Relaxed structures: NiCu3

Biaxial strain was applied to NiCu3 in the (100) plane. Positive strain is tensile. Indices refer to the conventional cell of the ordered crystal (Cmmm). On the cubic axes of the simpler crystal in which Ni and Cu aren't told apart, (100) is of the type {110}. The atoms and the rest of the lattice relaxed, so that the only stress is the imposed one.

NiCu3 (Cmmm), -2.4% biaxial strain in the (100) plane, relaxed in PBEsol (VASP):
{"group": "Cmmm", "cell": {"a": 5.14, "b": 6.843, "c": 2.452}, "sites": [["Cu", "2a", 0, 0, 0], ["Cu", "4f", 0.25, 0.25, 0.5], ["Ni", "2b", 0, 0.5, 0]]}

NiCu3 (Cmmm), -1.2% biaxial strain in the (100) plane, relaxed in PBEsol (VASP):
{"group": "Cmmm", "cell": {"a": 5.075, "b": 6.927, "c": 2.482}, "sites": [["Cu", "2a", 0, 0, 0], ["Cu", "4f", 0.25, 0.25, 0.5], ["Ni", "2b", 0, 0.5, 0]]}

NiCu3 (Cmmm), +1.2% biaxial strain in the (100) plane, relaxed in PBEsol (VASP):
{"group": "Cmmm", "cell": {"a": 4.965, "b": 7.096, "c": 2.543}, "sites": [["Cu", "2a", 0, 0, 0], ["Cu", "4f", 0.25, 0.25, 0.5], ["Ni", "2b", 0, 0.5, 0]]}

NiCu3 (Cmmm), +2.4% biaxial strain in the (100) plane, relaxed in PBEsol (VASP):
{"group": "Cmmm", "cell": {"a": 4.924, "b": 7.18, "c": 2.573}, "sites": [["Cu", "2a", 0, 0, 0], ["Cu", "4f", 0.25, 0.25, 0.5], ["Ni", "2b", 0, 0.5, 0]]}

NiCu3 (Cmmm), +2.4% biaxial strain in the (100) plane, other dimensions held, relaxed in PBEsol (VASP):
{"group": "Cmmm", "cell": {"a": 5.016, "b": 7.18, "c": 2.573}, "sites": [["Cu", "2a", 0, 0, 0], ["Cu", "4f", 0.25, 0.25, 0.5], ["Ni", "2b", 0, 0.5, 0]]}
